Relaxed structures: TaMoC2

The amount of Nb in TaMoC2 was varied, by putting it in place of one Ta atom in cells of 36 and 16 atoms. In each cell the atoms and the lattice relaxed.

TaMoC2 (P-6m2), relaxed in rSCAN (VASP):
{"group": "P-6m2", "cell": {"a": 2.972, "c": 5.692}, "sites": [["C", "2h", "1/3", "2/3", 0.2402], ["Mo", "1a", 0, 0, 0], ["Ta", "1b", 0, 0, 0.5]]}

Nb substituting for Ta in TaMoC2 (P-6m2), 11.1% Nb, relaxed in PBE (our DFT code):
{"group": "R3m", "cell": {"a": 8.938, "c": 17.138}, "sites": [["C", "9b", 0.2218, 0.4437, 0.9203], ["C", "9b", 0.2219, 0.4437, 0.7464], ["C", "9b", 0.2221, 0.1111, 0.4133], ["C", "9b", 0.2221, 0.1111, 0.9201], ["C", "9b", 0.2221, 0.1111, 0.5867], ["C", "9b", 0.2222, 0.1111, 0.7466], ["Mo", "3a", 0, 0, 0.0001], ["Mo", "3a", 0, 0, 0.3333], ["Mo", "3a", 0, 0, 0.6666], ["Mo", "18c", 0.0001, 0.3334, 0.3333], ["Nb", "3a", 0, 0, 0.1667], ["Ta", "3a", 0, 0, 0.4999], ["Ta", "3a", 0, 0, 0.8334], ["Ta", "18c", 0, 0.3335, 0.5]]}

Nb substituting for Ta in TaMoC2 (P-6m2), 25% Nb, relaxed in PBE (our DFT code):
{"group": "P-6m2", "cell": {"a": 5.956, "c": 5.716}, "sites": [["C", "2i", "2/3", "1/3", 0.2406], ["C", "6n", 0.1661, 0.3323, 0.2393], ["Mo", "1c", "1/3", "2/3", 0], ["Mo", "3j", 0.3337, 0.1669, 0], ["Nb", "1d", "1/3", "2/3", 0.5], ["Ta", "3k", 0.3326, 0.1663, 0.5]]}

Nb substituting for Ta in TaMoC2 (P-6m2), 25% Nb, relaxed in rSCAN (VASP):
{"group": "P-6m2", "cell": {"a": 5.943, "c": 5.694}, "sites": [["C", "2i", "2/3", "1/3", 0.241], ["C", "6n", 0.1661, 0.3323, 0.2396], ["Mo", "1c", "1/3", "2/3", 0], ["Mo", "3j", 0.3338, 0.1669, 0], ["Nb", "1d", "1/3", "2/3", 0.5], ["Ta", "3k", 0.3325, 0.1663, 0.5]]}
